Relaxed structures: Cu2HgGeS4

Biaxial strain was applied to Cu2HgGeS4 in the (010) plane. Positive strain is tensile. The atoms and the rest of the lattice relaxed, so that the only stress is the imposed one.

Cu2HgGeS4 (Pmn21), relaxed in HSE06 (VASP):
{"group": "Pmn2_1", "cell": {"a": 7.732, "b": 6.591, "c": 6.337}, "sites": [["Cu", "4b", 0.2491, 0.8273, 0.9992], ["Ge", "2a", 0, 0.3227, 0.9954], ["Hg", "2a", 0, 0.6553, 0.5001], ["S", "2a", 0, 0.296, 0.3473], ["S", "2a", 0, 0.6499, 0.9028], ["S", "4b", 0.2286, 0.1581, 0.8653]]}

Cu2HgGeS4 (Pmn21), relaxed in PBEsol (GPAW):
{"group": "Pmn2_1", "cell": {"a": 7.671, "b": 6.519, "c": 6.283}, "sites": [["Cu", "4b", 0.249, 0.8306, 0.9987], ["Ge", "2a", 0, 0.3235, 0.9949], ["Hg", "2a", 0, 0.653, 0.5025], ["S", "2a", 0, 0.2896, 0.3541], ["S", "2a", 0, 0.661, 0.9063], ["S", "4b", 0.2319, 0.1539, 0.8598]]}

Cu2HgGeS4 (Pmn21), +0.75% biaxial strain in the (010) plane, relaxed in HSE06 (VASP):
{"group": "Pmn2_1", "cell": {"a": 7.79, "b": 6.549, "c": 6.385}, "sites": [["Cu", "4b", 0.2497, 0.8268, 0.9997], ["Ge", "2a", 0, 0.3231, 0.9956], ["Hg", "2a", 0, 0.6556, 0.5018], ["S", "2a", 0, 0.2946, 0.3457], ["S", "2a", 0, 0.6525, 0.9027], ["S", "4b", 0.2282, 0.1599, 0.8648]]}

Cu2HgGeS4 (Pmn21), +0.75% biaxial strain in the (010) plane, relaxed in PBEsol (GPAW):
{"group": "Pmn2_1", "cell": {"a": 7.729, "b": 6.472, "c": 6.33}, "sites": [["Cu", "4b", 0.2498, 0.8302, 0.999], ["Ge", "2a", 0, 0.3238, 0.9952], ["Hg", "2a", 0, 0.654, 0.5045], ["S", "2a", 0, 0.2883, 0.3528], ["S", "2a", 0, 0.6636, 0.9063], ["S", "4b", 0.2315, 0.1558, 0.8589]]}

Cu2HgGeS4 (Pmn21), +0.75% biaxial strain in the (010) plane, relaxed in r2SCAN (VASP):
{"group": "Pmn2_1", "cell": {"a": 7.768, "b": 6.497, "c": 6.363}, "sites": [["Cu", "4b", 0.2497, 0.171, 0.4989], ["Ge", "2a", 0, 0.3224, 0.9953], ["Hg", "2a", 0, 0.6559, 0.5058], ["S", "2a", 0, 0.2894, 0.3487], ["S", "2a", 0, 0.659, 0.908], ["S", "4b", 0.2289, 0.1569, 0.8596]]}

Cu2HgGeS4 (Pmn21), +1.5% biaxial strain in the (010) plane, relaxed in HSE06 (VASP):
{"group": "Pmn2_1", "cell": {"a": 7.848, "b": 6.506, "c": 6.432}, "sites": [["Cu", "4b", 0.2496, 0.1736, 0.4999], ["Ge", "2a", 0, 0.3234, 0.9957], ["Hg", "2a", 0, 0.6559, 0.5038], ["S", "2a", 0, 0.2934, 0.344], ["S", "2a", 0, 0.6549, 0.9027], ["S", "4b", 0.2278, 0.1617, 0.8643]]}

Cu2HgGeS4 (Pmn21), +1.5% biaxial strain in the (010) plane, relaxed in PBEsol (GPAW):
{"group": "Pmn2_1", "cell": {"a": 7.786, "b": 6.426, "c": 6.377}, "sites": [["Cu", "4b", 0.2494, 0.1702, 0.4992], ["Ge", "2a", 0, 0.3238, 0.9955], ["Hg", "2a", 0, 0.6551, 0.5067], ["S", "2a", 0, 0.2872, 0.3516], ["S", "2a", 0, 0.6661, 0.9066], ["S", "4b", 0.2311, 0.1576, 0.8579]]}

Cu2HgGeS4 (Pmn21), +1.5% biaxial strain in the (010) plane, relaxed in r2SCAN (VASP):
{"group": "Pmn2_1", "cell": {"a": 7.826, "b": 6.453, "c": 6.411}, "sites": [["Cu", "4b", 0.2487, 0.1715, 0.4987], ["Ge", "2a", 0, 0.3222, 0.9957], ["Hg", "2a", 0, 0.6572, 0.5083], ["S", "2a", 0, 0.2887, 0.3474], ["S", "2a", 0, 0.6613, 0.9084], ["S", "4b", 0.2285, 0.1587, 0.8588]]}

Cu2HgGeS4 (Pmn21), +2.25% biaxial strain in the (010) plane, relaxed in HSE06 (VASP):
{"group": "Pmn2_1", "cell": {"a": 7.906, "b": 6.466, "c": 6.48}, "sites": [["Cu", "4b", 0.249, 0.1738, 0.5001], ["Ge", "2a", 0, 0.3236, 0.9958], ["Hg", "2a", 0, 0.6559, 0.5057], ["S", "2a", 0, 0.2922, 0.3424], ["S", "2a", 0, 0.6572, 0.9027], ["S", "4b", 0.2274, 0.1635, 0.8639]]}

Cu2HgGeS4 (Pmn21), +2.25% biaxial strain in the (010) plane, relaxed in PBEsol (GPAW):
{"group": "Pmn2_1", "cell": {"a": 7.844, "b": 6.381, "c": 6.424}, "sites": [["Cu", "4b", 0.2487, 0.1705, 0.4993], ["Ge", "2a", 0, 0.3236, 0.9958], ["Hg", "2a", 0, 0.6561, 0.5089], ["S", "2a", 0, 0.2861, 0.3504], ["S", "2a", 0, 0.6685, 0.907], ["S", "4b", 0.2308, 0.1594, 0.857]]}

Cu2HgGeS4 (Pmn21), +2.25% biaxial strain in the (010) plane, relaxed in r2SCAN (VASP):
{"group": "Pmn2_1", "cell": {"a": 7.884, "b": 6.41, "c": 6.458}, "sites": [["Cu", "4b", 0.2479, 0.1717, 0.4989], ["Ge", "2a", 0, 0.3224, 0.9957], ["Hg", "2a", 0, 0.6576, 0.5104], ["S", "2a", 0, 0.2874, 0.3459], ["S", "2a", 0, 0.6638, 0.9086], ["S", "4b", 0.2282, 0.1606, 0.8581]]}

Cu2HgGeS4 (Pmn21), +2.25% biaxial strain in the (010) plane, other dimensions held, relaxed in HSE06 (VASP):
{"group": "Pmn2_1", "cell": {"a": 7.906, "b": 6.591, "c": 6.48}, "sites": [["Cu", "4b", 0.2498, 0.1728, 0.4994], ["Ge", "2a", 0, 0.3234, 0.9957], ["Hg", "2a", 0, 0.6546, 0.5028], ["S", "2a", 0, 0.2948, 0.3436], ["S", "2a", 0, 0.6523, 0.9024], ["S", "4b", 0.2272, 0.1621, 0.8658]]}

Cu2HgGeS4 (Pmn21), +2.25% biaxial strain in the (010) plane, other dimensions held, relaxed in PBEsol (GPAW):
{"group": "Pmn2_1", "cell": {"a": 7.844, "b": 6.519, "c": 6.424}, "sites": [["Cu", "4b", 0.2498, 0.1695, 0.4984], ["Ge", "2a", 0, 0.3232, 0.9958], ["Hg", "2a", 0, 0.6553, 0.5054], ["S", "2a", 0, 0.2889, 0.3523], ["S", "2a", 0, 0.6635, 0.9068], ["S", "4b", 0.2306, 0.1568, 0.8588]]}

Cu2HgGeS4 (Pmn21), +2.25% biaxial strain in the (010) plane, other dimensions held, relaxed in r2SCAN (VASP):
{"group": "Pmn2_1", "cell": {"a": 7.884, "b": 6.542, "c": 6.458}, "sites": [["Cu", "4b", 0.2493, 0.1695, 0.4979], ["Ge", "2a", 0, 0.3225, 0.996], ["Hg", "2a", 0, 0.6557, 0.507], ["S", "2a", 0, 0.2892, 0.3477], ["S", "2a", 0, 0.6593, 0.9083], ["S", "4b", 0.228, 0.1589, 0.8599]]}
